Relaxed structures: Mg5Zn2O7

In Mg5Zn2O7, every Zn atom was replaced by Cd or Hg. Each began in the structure of Mg5Zn2O7, and the atoms and the lattice relaxed within its symmetry.

Mg5Cd2O7 (R-3m), held on the lattice of Mg5Zn2O7, relaxed in PBEsol (VASP):
{"group": "R-3m", "cell": {"a": 2.994, "c": 51.149}, "sites": [["Cd", "6c", 0, 0, 0.0722], ["Mg", "3b", 0, 0, 0.5], ["Mg", "6c", 0, 0, 0.2113], ["Mg", "6c", 0, 0, 0.3557], ["O", "3a", 0, 0, 0], ["O", "6c", 0, 0, 0.1444], ["O", "6c", 0, 0, 0.2897], ["O", "6c", 0, 0, 0.4341]]}
